Relaxed structures: HfTiN2

Films of HfTiN2 with (010) faces were cut to different thicknesses. Each has the bulk's composition, and bare surfaces. Indices refer to the conventional cell of the ordered crystal (C2/m). On the cubic axes of the simpler crystal in which Ti and Hf aren't told apart, (010) is of the type {110}. The in-plane lattice was held at the bulk's, and all atoms relaxed.

HfTiN2 (C2/m), relaxed in PBEsol (Quantum ESPRESSO):
{"group": "C2/m", "cell": {"a": 5.347, "b": 9.285, "c": 5.347, "beta": 109.4}, "sites": [["Hf", "2d", 0, 0.5, 0.5], ["Hf", "4g", 0, 0.3323, 0], ["N", "4i", 0.241, 0, 0.7456], ["N", "8j", 0.2469, 0.1669, 0.2529], ["Ti", "2a", 0, 0, 0], ["Ti", "4h", 0, 0.1632, 0.5]]}

The (010) surface of HfTiN2 (C2/m), 4.6 Å film, relaxed in PBEsol (Quantum ESPRESSO):
12
Lattice="5.3468 0.0001 0 -1.7763 5.0431 0 0 0 16.1136" pbc="T T F"
Hf 0 0 6.559
N 3.555 1.319 6.56
N 0.016 3.724 6.56
Ti 1.785 2.522 6.727
Hf 2.673 0 8.057
N 0.854 1.27 8.057
Ti -0.888 2.522 8.057
N 2.716 3.773 8.057
Ti 1.785 2.522 9.387
Hf 0 0 9.554
N 3.555 1.319 9.553
N 0.016 3.724 9.553

The (010) surface of HfTiN2 (C2/m), 9.3 Å film, relaxed in PBEsol (Quantum ESPRESSO):
24
Lattice="5.3468 0.0001 0 -1.7763 5.0431 0 0 0 20.7562" pbc="T T F"
Hf 0 0 6.585
N 3.558 1.318 6.569
N 0.012 3.725 6.569
Ti 1.785 2.522 6.745
Ti -0.888 2.522 7.921
Hf 2.673 0 8.009
N 0.87 1.287 8.03
N 2.701 3.756 8.03
Ti 1.785 2.522 9.539
Hf 0 0 9.614
N 3.539 1.277 9.614
N 0.031 3.767 9.614
N 0.919 1.245 11.142
Hf -0.888 2.522 11.143
N 2.651 3.798 11.142
Ti 2.673 0 11.217
N 3.589 1.235 12.727
Hf 1.785 2.522 12.748
N -0.018 3.808 12.727
Ti 0 0 12.835
Ti 2.673 0 14.011
N 0.9 1.204 14.187
Hf -0.888 2.522 14.171
N 2.67 3.839 14.187

The (010) surface of HfTiN2 (C2/m), 13.9 Å film, relaxed in PBEsol (Quantum ESPRESSO):
36
Lattice="5.3468 0.0001 0 -1.7763 5.0431 0 0 0 25.3987" pbc="T T F"
Hf 0 0 6.577
N 3.558 1.316 6.565
N 0.013 3.727 6.565
Ti 1.785 2.522 6.747
Ti -0.888 2.522 7.909
Hf 2.673 0 8.005
N 0.868 1.286 8.022
N 2.702 3.757 8.022
Ti 1.785 2.522 9.546
Hf 0 0 9.603
N 3.543 1.278 9.612
N 0.028 3.766 9.612
N 0.918 1.241 11.147
Hf -0.888 2.522 11.149
N 2.653 3.802 11.147
Ti 2.673 0 11.248
Ti 0 0 12.699
N 3.565 1.226 12.699
Hf 1.785 2.522 12.699
N 0.006 3.818 12.699
Ti 2.673 0 14.151
Hf -0.888 2.522 14.25
N 0.918 1.241 14.251
N 2.653 3.802 14.251
Hf 0 0 15.796
N 3.543 1.278 15.787
N 0.028 3.766 15.787
Ti 1.785 2.522 15.853
Hf 2.673 0 17.394
N 0.868 1.286 17.376
N 2.702 3.757 17.376
Ti -0.888 2.522 17.49
Ti 1.785 2.522 18.651
Hf 0 0 18.821
N 3.558 1.316 18.833
N 0.013 3.727 18.833
